Relaxed structures: Ga4SbAs3

In Ga4SbAs3, one Ga atom in 16 (site 3 of 4) was replaced by Ge, In or Pb. All runs used one cell of 32 atoms, in which the atoms and the lattice relaxed.

Ga4SbAs3 (P3m1), relaxed in PBEsol (GPAW):
{"group": "P3m1", "cell": {"a": 4.092, "c": 13.463}, "sites": [["As", "1b", "1/3", "2/3", 0.6874], ["As", "1c", "2/3", "1/3", 0.4446], ["As", "1c", "2/3", "1/3", 0.9303], ["Ga", "1b", "1/3", "2/3", 0.5035], ["Ga", "1b", "1/3", "2/3", 0.9887], ["Ga", "1c", "2/3", "1/3", 0.2619], ["Ga", "1c", "2/3", "1/3", 0.7461], ["Sb", "1b", "1/3", "2/3", 0.1856]]}

Ga4SbAs3 (P3m1), relaxed in LAK (VASP):
{"group": "P3m1", "cell": {"a": 4.157, "c": 13.726}, "sites": [["As", "1b", "1/3", "2/3", 0.3126], ["As", "1c", "2/3", "1/3", 0.0703], ["As", "1c", "2/3", "1/3", 0.5559], ["Ga", "1b", "1/3", "2/3", 0.0122], ["Ga", "1b", "1/3", "2/3", 0.4957], ["Ga", "1c", "2/3", "1/3", 0.2526], ["Ga", "1c", "2/3", "1/3", 0.7384], ["Sb", "1b", "1/3", "2/3", 0.8143]]}

Ge substituting for Ga (site 3 of 4) in Ga4SbAs3 (P3m1), 1 in 16, spin-polarized, relaxed in PBEsol (GPAW):
{"group": "P3m1", "cell": {"a": 8.221, "c": 13.418}, "sites": [["As", "1a", 0, 0, 0.6883], ["As", "1c", "2/3", "1/3", 0.446], ["As", "1c", "2/3", "1/3", 0.929], ["As", "3d", 0.1664, 0.3327, 0.4447], ["As", "3d", 0.1696, 0.3392, 0.9301], ["As", "3d", 0.5, 0, 0.6877], ["Ga", "1a", 0, 0, 0.5032], ["Ga", "1c", "2/3", "1/3", 0.263], ["Ga", "1c", "2/3", "1/3", 0.7438], ["Ga", "3d", 0.0002, 0.5001, 0.5027], ["Ga", "3d", 0.1668, 0.3337, 0.7444], ["Ga", "3d", 0.1674, 0.3349, 0.2608], ["Ga", "3d", 0.5017, 0.0035, 0.991], ["Ge", "1a", 0, 0, 0.9864], ["Sb", "1a", 0, 0, 0.1864], ["Sb", "3d", 0.5007, 0.0013, 0.1872]]}

In substituting for Ga (site 3 of 4) in Ga4SbAs3 (P3m1), 1 in 16, relaxed in PBEsol (GPAW):
{"group": "P3m1", "cell": {"a": 8.22, "c": 13.52}, "sites": [["As", "1a", 0, 0, 0.6875], ["As", "1c", "2/3", "1/3", 0.4432], ["As", "1c", "2/3", "1/3", 0.9309], ["As", "3d", 0.1673, 0.3346, 0.4462], ["As", "3d", 0.1726, 0.3452, 0.9267], ["As", "3d", 0.5009, 0.0017, 0.6866], ["Ga", "1a", 0, 0, 0.5034], ["Ga", "1c", "2/3", "1/3", 0.2608], ["Ga", "1c", "2/3", "1/3", 0.7468], ["Ga", "3d", 0.001, 0.5005, 0.9884], ["Ga", "3d", 0.1676, 0.3351, 0.7436], ["Ga", "3d", 0.1685, 0.337, 0.2642], ["Ga", "3d", 0.5006, 0.0013, 0.5035], ["In", "1a", 0, 0, 0.9905], ["Sb", "1a", 0, 0, 0.1956], ["Sb", "3d", 0.0005, 0.5003, 0.1854]]}

Pb substituting for Ga (site 3 of 4) in Ga4SbAs3 (P3m1), 1 in 16, relaxed in PBEsol (GPAW):
{"group": "P3m1", "cell": {"a": 8.265, "c": 13.524}, "sites": [["As", "1a", 0, 0, 0.6887], ["As", "1c", "2/3", "1/3", 0.4436], ["As", "1c", "2/3", "1/3", 0.9299], ["As", "3d", 0.1673, 0.3347, 0.4471], ["As", "3d", 0.1804, 0.3608, 0.9241], ["As", "3d", 0.5014, 0.0027, 0.686], ["Ga", "1a", 0, 0, 0.5035], ["Ga", "1c", "2/3", "1/3", 0.2611], ["Ga", "1c", "2/3", "1/3", 0.7452], ["Ga", "3d", 0.1684, 0.3368, 0.7407], ["Ga", "3d", 0.1697, 0.3394, 0.2644], ["Ga", "3d", 0.5009, 0.0017, 0.5028], ["Ga", "3d", 0.5013, 0.0026, 0.991], ["Pb", "1a", 0, 0, 0.9881], ["Sb", "1a", 0, 0, 0.2022], ["Sb", "3d", 0.5001, 0.0003, 0.1871]]}

Pb substituting for Ga (site 3 of 4) in Ga4SbAs3 (P3m1), 1 in 16, relaxed in LAK (VASP):
{"group": "P3m1", "cell": {"a": 8.403, "c": 13.803}, "sites": [["As", "1a", 0, 0, 0.6887], ["As", "1c", "2/3", "1/3", 0.4437], ["As", "1c", "2/3", "1/3", 0.928], ["As", "3d", 0.1676, 0.3352, 0.4473], ["As", "3d", 0.1798, 0.3596, 0.9229], ["As", "3d", 0.5011, 0.0021, 0.6858], ["Ga", "1a", 0, 0, 0.5048], ["Ga", "1c", "2/3", "1/3", 0.2614], ["Ga", "1c", "2/3", "1/3", 0.7436], ["Ga", "3d", 0.1689, 0.3378, 0.7414], ["Ga", "3d", 0.1701, 0.3403, 0.2657], ["Ga", "3d", 0.5002, 0.0004, 0.9878], ["Ga", "3d", 0.5004, 0.0009, 0.5045], ["Pb", "1a", 0, 0, 0.9905], ["Sb", "1a", 0, 0, 0.2056], ["Sb", "3d", 0.5, 0, 0.1864]]}
